Computed properties of CoPt12Rh3 (P4/mmm)

CoPt12Rh3 was modelled from CoPt12Pd3 (P4/mmm) by replacing Pd by Rh.

Method
Structure relaxed by PBEsol in the program VASP. Also run on that structure: r2SCAN (VASP). Relaxed separately: the machine-learned potential MACE-MPA-0.

Computing times, on virtual CPUs of a shared AMD EPYC server
Method | k-points | One run
PBEsol (VASP) | 8×8×2 | not given
r2SCAN (VASP) | 8×8×2 | not given
MACE-MPA-0 | n/a | under 1 s on 1 CPU
PBEsol+DMFT (w2dynamics) | 10×10×2 | 24 min on 16 CPUs
One run is the wall time to compute the 16-atom cell from scratch, at fixed geometry with those k-points, plus any analysis of its bands, orbitals and charges, which differs between methods. DMFT's k-points and times are for primitive cells, which can have fewer atoms, and one run covers its bands and all the iterations of its loop.

The density of states is a broadened average over interpolated bands, and can be 20% or more from the value at the Fermi level itself. The spins were started parallel, and another order may lie lower.

Structure
The crystal is tetragonal (P4/mmm). Its primitive cell in fractional coordinates:
a, b, c = 3.87, 3.87, 15.468 Å; α, β, γ = 90°, 90°, 90°
Co 0 0 0
Rh 0 0 0.5
Rh 0 0 0.2495
Rh 0 0 0.7505
Pt 0.5 0.5 0
Pt 0.5 0.5 0.5
Pt 0.5 0.5 0.2472
Pt 0.5 0.5 0.7528
Pt 0 0.5 0.1213
Pt 0 0.5 0.8787
Pt 0.5 0 0.1213
Pt 0.5 0 0.8787
Pt 0 0.5 0.3741
Pt 0 0.5 0.6259
Pt 0.5 0 0.3741
Pt 0.5 0 0.6259

Stability
At 0 K, MACE-MPA-0 finds no imaginary vibration in a supercell of 64 atoms.

Properties
Formation energy (eV/atom): PBEsol gives −0.018, MACE-MPA-0 gives −0.024
Spin moment per atom (μB): PBEsol gives 0.22, r2SCAN gives 0.21
Volume per atom (Å³): PBEsol gives 14.48, MACE-MPA-0 gives 15.17
Bulk modulus (GPa): MACE-MPA-0 gives 249
Density of states within 0.4 eV of E_F (states/eV per atom): PBEsol gives 1.51, r2SCAN gives 1.33

It has no band gap in PBEsol, and the states at the Fermi level are mainly Pt d and Rh d. Dynamical mean-field theory (PBEsol+DMFT in w2dynamics; U = 7.3 eV and J = 0.88 eV on Co d; U = 4.5 eV and J = 0.67 eV on Rh d) describes the paramagnet at 600 K. Such results depend on U and J. The paramagnet is a metal whose carriers scatter off the localised d electrons of Co, so no mass enhancement is given. It has unscreened d moments of up to 1.7 μB.